Computed properties of Sr2CuAgAl4Si2 (C2)

This crystal was derived from SrAgAl2Si (Imm2) by replacing 50% of the Ag by Cu in an ordered pattern.

How was it computed?
Structure relaxed by r2SCAN in a DFT program. Relaxed separately: the hybrid HSE06 and PBEsol.

Computing times, on virtual CPUs of a shared Intel Xeon server
Method | k-points | One run
r2SCAN | 6×5×6 | 4.3 min on 1 CPU
PBEsol | 6×5×6 | 2.5 min on 1 CPU
r2SCAN+D3(BJ)-ATM | 6×5×6 | 2.4 min on 1 CPU
HSE06 | 6×5×6 | 3.3 min on 6 CPUs
One run is the wall time to compute the 10-atom cell from scratch, at fixed geometry with those k-points, plus any analysis of its bands, orbitals and charges, which differs between methods.

HSE06 tends to make a metal's bands too wide and its moments too large, so a GGA is often nearer to measurement. The density of states is a broadened average over interpolated bands, and can be 20% or more from the value at the Fermi level itself.

Where are the atoms?
{"space_group": "C2 (No. 5)", "abc_angstrom": [6.05, 10.981, 6.046], "angles": [90, 92.18, 90], "sites": [["Al", "4c", 0.2399, 0.3688, 0.7379], ["Al", "2b", 0, 0.0055, 0.5], ["Al", "2a", 0, 0.5051, 0], ["Si", "4c", 0.2578, 0.1379, 0.7396], ["Sr", "4c", 0.2522, 0.2489, 0.2456], ["Cu", "2b", 0, 0.5097, 0.5], ["Ag", "2a", 0, 0.0036, 0]]}

What does the calculation predict?
Formation energy (eV/atom): r2SCAN gives −0.337, HSE06 gives −0.322, PBEsol gives −0.333
Volume per atom (Å³): r2SCAN gives 20.07, HSE06 gives 20.19, PBEsol gives 19.54
Bulk modulus (GPa): HSE06 gives 69, PBEsol gives 73
Density of states within 0.4 eV of E_F (states/eV per atom): r2SCAN gives 0.22, HSE06 gives 0.19, PBEsol gives 0.24
Shear modulus (GPa): HSE06 gives 52, PBEsol gives 50
Debye temperature from elasticity (K): HSE06 gives 425, PBEsol gives 416

It has no band gap in r2SCAN. It has none in HSE06 either.

What is known of its stability?
At 0 K, r2SCAN finds no imaginary vibration at the zone centre.